Relaxed structures: VPd2

Superlattices of VPd2 and VAu2 were built with (010) interfaces. Each has n planes of Pd and then n of Au, and n was varied. Each stands free: its atoms and lattice relaxed, so the two kinds of layer share one in-plane lattice. The two pure crystals are given unstrained, in the same structure.

VPd2 (Immm), relaxed in PBEsol (Quantum ESPRESSO):
{"group": "Immm", "cell": {"a": 2.703, "b": 3.758, "c": 8.201}, "sites": [["Pd", "4i", 0, 0, 0.3377], ["V", "2a", 0, 0, 0]]}

VPd2 (Immm), relaxed in rMS-RPBEl (VASP):
{"group": "Immm", "cell": {"a": 2.712, "b": 3.779, "c": 8.252}, "sites": [["Pd", "4i", 0, 0, 0.3375], ["V", "2a", 0, 0, 0]]}

VPdAu (Pmmm), 1 + 1 superlattice, relaxed in r2SCAN (VASP):
{"group": "Pmmm", "cell": {"a": 2.811, "b": 3.83, "c": 8.346}, "sites": [["Au", "2q", 0, 0, 0.3342], ["Pd", "2t", 0.5, 0.5, 0.1602], ["V", "1a", 0, 0, 0], ["V", "1h", 0.5, 0.5, 0.5]]}

VPdAu (Pmmm), 1 + 1 superlattice, relaxed in rMS-RPBEl (VASP):
{"group": "Pmmm", "cell": {"a": 2.79, "b": 3.852, "c": 8.286}, "sites": [["Au", "2q", 0, 0, 0.3341], ["Pd", "2t", 0.5, 0.5, 0.1612], ["V", "1a", 0, 0, 0], ["V", "1h", 0.5, 0.5, 0.5]]}

VPdAu (Pmmn), 2 + 2 superlattice, relaxed in r2SCAN (VASP):
{"group": "Pmmn", "origin": 2, "cell": {"a": 2.797, "b": 8.33, "c": 7.722}, "sites": [["Au", "4e", 0.25, 0.5862, 0.3709], ["Pd", "4e", 0.25, 0.5887, 0.8778], ["V", "2a", 0.25, 0.25, 0.3636], ["V", "2a", 0.25, 0.25, 0.8855]]}

VAu2 (Immm), spin-polarized, relaxed in rMS-RPBEl (VASP):
{"group": "Immm", "cell": {"a": 3.296, "b": 3.487, "c": 8.575}, "sites": [["Au", "4i", 0, 0, 0.3374], ["V", "2a", 0, 0, 0]]}
